Crystal record: ZnSbAs (P3m1)

This crystal was derived from HgSbAs (P3m1) by replacing Hg by Zn.

Structure relaxed by r2SCAN in our DFT code. Also run on that structure: RPA@r2SCAN (VASP). Relaxed separately: the hybrid HSE06 (our DFT code) and PBEsol (our DFT code).

Computing times, on virtual CPUs of a shared AMD EPYC server
Method | k-points | One run
r2SCAN (our DFT code) | 12×12×7 | 39 s on 1 CPU
r2SCAN (VASP) | 12×12×7 | not given
PBEsol (our DFT code) | 12×12×7 | 25 s on 1 CPU
r2SCAN+D4 (our DFT code) | 12×12×7 | 26 s on 1 CPU
mBEEF (VASP) | 12×12×7 | not given
HSE06 (our DFT code) | 10×10×6 | 47 s on 4 CPUs
RPA@r2SCAN (VASP) | n/a | not given
One run is the wall time to compute the 3-atom cell from scratch, at fixed geometry with those k-points, plus any analysis of its bands, orbitals and charges, which differs between methods. The RPA's time for a cell covers about twenty starts of its program, on the primitive cell and several k-meshes, which count as one run.

The RPA's numerical error is about 5 meV per atom in a crystal with a clear gap and 15 in one without, or at times three times that, so it doesn't resolve smaller differences. The Fermi velocity is from interpolated bands, which at times puts it 10 to 20% too low. HSE06 tends to make a metal's bands too wide and its moments too large, so a GGA is often nearer to measurement. The density of states is a broadened average over interpolated bands, and can be 20% or more from the value at the Fermi level itself.

Property | r2SCAN | HSE06 | PBEsol | RPA@r2SCAN
Formation energy (eV/atom) | 0.087 | 0.095 | 0.070 | 0.082
Volume per atom (Å³) | 21.58 | 21.84 | 20.99 | n/a
Bulk modulus (GPa) | n/a | 57 | 69 | n/a
Density of states at E_F (states/eV per atom) | 0.37 | 0.32 | 0.38 | n/a
Shear modulus (GPa) | n/a | n/a | 33 | n/a
Debye temperature from elasticity (K) | n/a | n/a | 263 | n/a
Highest phonon at Γ (cm⁻¹) | 153 | 164 | 153 | n/a
Mean Fermi velocity (10⁵ m/s) | 9.3 | 9.5 | 9.3 | n/a

It has no band gap in r2SCAN. It has none in HSE06 either.

At 0 K, r2SCAN finds no imaginary vibration at the zone centre. In r2SCAN it is unstable against its elements.

The crystal is trigonal (P3m1). Its primitive cell in extended XYZ format, in Å:
3
Lattice="3.875 0 0 -1.9375 3.3558 0 0 0 4.9794" pbc="T T T"
As 1.937 1.119 3.49
Sb 0 2.237 1.739
Zn 0 0 4.893